Relaxed structures: CeCo2Ge2

Films of CeCo2Ge2 with (100) faces were cut to different thicknesses. Each has the bulk's composition, and bare surfaces. The in-plane lattice was held at the bulk's, and all atoms relaxed.

CeCo2Ge2 (I4/mmm), spin-polarized, relaxed in PBEsol:
{"group": "I4/mmm", "cell": {"a": 4.006, "c": 9.842}, "sites": [["Ce", "2a", 0, 0, 0], ["Co", "4d", 0, 0.5, 0.25], ["Ge", "4e", 0, 0, 0.3685]]}

The (100) surface of CeCo2Ge2 (I4/mmm), 4.0 Å film, spin-polarized, relaxed in PBEsol:
10
Lattice="9.8414 0 0 0 4.0056 0 0 0 15.004" pbc="T T F"
Ge 1.494 2.003 6.032
Ge 8.347 2.003 6.032
Co 2.05 0 6.925
Co 7.791 0 6.925
Ce 4.921 2.003 7.321
Ce 0 0 7.682
Co 2.87 2.003 8.079
Co 6.971 2.003 8.079
Ge 3.426 0 8.972
Ge 6.415 0 8.972

The (100) surface of CeCo2Ge2 (I4/mmm), 8.0 Å film, spin-polarized, relaxed in PBEsol:
20
Lattice="9.8414 0 0 0 4.0056 0 0 0 19.0119" pbc="T T F"
Ge 1.573 2.003 6.291
Ge 8.268 2.003 6.291
Ce 4.921 2.003 6.657
Co 2.505 0 6.813
Co 7.336 0 6.813
Ce 0 0 8.104
Co 2.568 2.003 8.467
Co 7.273 2.003 8.467
Ge 3.698 0 8.733
Ge 6.143 0 8.733
Ge 1.223 2.003 10.279
Ge 8.619 2.003 10.279
Co 2.353 0 10.545
Co 7.489 0 10.545
Ce 4.921 2.003 10.907
Co 2.416 2.003 12.199
Co 7.426 2.003 12.199
Ce 0 0 12.355
Ge 3.347 0 12.721
Ge 6.494 0 12.721
